Relaxed structures: VC

Films of VC with (001) faces were cut to different thicknesses. Each has the bulk's composition, and bare surfaces. The in-plane lattice was held at the bulk's, and all atoms relaxed.

The (001) surface of VC (Fm-3m), 4.2 Å film, relaxed in PBE (Quantum ESPRESSO):
4
Lattice="2.9371 0 0 0 2.9371 0 0 0 15.0788" pbc="T T F"
C 0 0 6.471
V 1.469 1.469 6.607
V 0 0 8.472
C 1.469 1.469 8.608

The (001) surface of VC (Fm-3m), 8.3 Å film, relaxed in PBE (Quantum ESPRESSO):
8
Lattice="2.9371 0 0 0 2.9371 0 0 0 19.2364" pbc="T T F"
C 0 0 6.462
V 1.469 1.469 6.632
V 0 0 8.631
C 1.469 1.469 8.55
V 1.469 1.469 10.606
C 0 0 10.686
V 0 0 12.605
C 1.469 1.469 12.774

The (001) surface of VC (Fm-3m), 12.5 Å film, relaxed in PBE (Quantum ESPRESSO):
12
Lattice="2.9371 0 0 0 2.9371 0 0 0 23.3941" pbc="T T F"
C 0 0 6.451
V 1.469 1.469 6.632
V 0 0 8.614
C 1.469 1.469 8.561
V 1.469 1.469 10.627
C 0 0 10.67
C 1.469 1.469 12.724
V 0 0 12.767
C 0 0 14.833
V 1.469 1.469 14.78
V 0 0 16.762
C 1.469 1.469 16.943

The (001) surface of VC (Fm-3m), 16.6 Å film, relaxed in PBE (Quantum ESPRESSO):
16
Lattice="2.9371 0 0 0 2.9371 0 0 0 27.5517" pbc="T T F"
C 0 0 6.457
V 1.469 1.469 6.635
V 0 0 8.626
C 1.469 1.469 8.565
C 0 0 10.668
V 1.469 1.469 10.651
V 0 0 12.741
C 1.469 1.469 12.731
C 0 0 14.821
V 1.469 1.469 14.811
V 0 0 16.901
C 1.469 1.469 16.884
V 1.469 1.469 18.926
C 0 0 18.987
V 0 0 20.916
C 1.469 1.469 21.095
